TiNb3S8 (P-3m1)

TiNb3S8 was modelled from TiS2 (P-3m1) by replacing 75% of the Ti by Nb in an ordered pattern.

The geometry is from r2SCAN+D3(BJ) (VASP, 450 eV cutoff) under symmetry constraints. Single-point runs followed with the hybrid HSE06+D3(BJ) (VASP). Values from optPBE-vdW (VASP) follow a separate relaxation.

Computing times, on virtual CPUs of a shared Intel Xeon server
Method | k-points | One run
r2SCAN+D3(BJ) (VASP) | 6×6×6 | 2.5 min on 4 CPUs
optPBE-vdW (VASP) | 6×6×6 | 2.9 min on 6 CPUs
r2SCAN+rVV10 (VASP) | 6×6×6 | 7.7 min on 2 CPUs
HSE06+D3(BJ) (VASP) | 6×6×6 | 37 min on 16 CPUs
One run is the wall time to compute the 12-atom cell from scratch, at fixed geometry with those k-points, plus any analysis of its bands, orbitals and charges, which differs between methods. HSE06+D3(BJ) (VASP) takes its exact exchange from every second k-point along each axis.

The formation energy's elemental references include the S8 molecule. HSE06+D3(BJ) tends to make a metal's bands too wide and its moments too large, so a GGA is often nearer to measurement. optPBE-vdW is a nonlocal van der Waals functional whose exchange was fitted to molecular dimers. The density of states is a broadened average over interpolated bands, and can be 20% or more from the value at the Fermi level itself.

The crystal is trigonal (P-3m1). Its primitive cell in fractional coordinates:
a, b, c = 5.847, 6.743, 6.743 Å; α, β, γ = 60°, 90°, 90°
S 0.7452 0.6643 0.1715
S 0.7452 0.6643 0.6643
S 0.7386 0.1667 0.1667
S 0.7452 0.1715 0.6643
S 0.2614 0.8333 0.8333
S 0.2548 0.8285 0.3357
S 0.2548 0.3357 0.8285
S 0.2548 0.3357 0.3357
Nb 0 0 0
Nb 0 0 0.5
Nb 0 0.5 0
Ti 0 0.5 0.5

Method | Formation energy (eV/atom) | Volume per atom (Å³) | Density of states within 0.4 eV of E_F (states/eV per atom)
r2SCAN+D3(BJ) | −1.326 | 19.19 | 0.49
HSE06+D3(BJ) | n/a | n/a | 0.34
optPBE-vdW | −1.257 | 20.11 | 0.53

It has no band gap in r2SCAN+D3(BJ), and the states at the Fermi level are mainly Nb d and Ti d. It has none in HSE06+D3(BJ) either. The tight-binding model GFN1-xTB disagrees on the density of states within 0.4 eV of E_F, giving 1.01 states/eV per atom. Local-orbital LDA in the program SIESTA disagrees on the volume per atom, giving 17.76 Å³.